Relaxed structures: PbBeS2

In PbBeS2, every Pb atom was replaced by Cd, Sn or Hg. Each began in the structure of PbBeS2, and the atoms and the lattice relaxed within its symmetry.

SnBeS2 (P-6m2), unstable to distortion according to a learned potential, relaxed in rVV10 (VASP) (doubtful):
{"group": "P-6m2", "cell": {"a": 3.568, "c": 17.898}, "sites": [["Be", "2i", "2/3", "1/3", 0.3856], ["S", "2h", "1/3", "2/3", 0.3882], ["S", "2i", "2/3", "1/3", 0.2073], ["Sn", "2g", 0, 0, 0.1205]]}
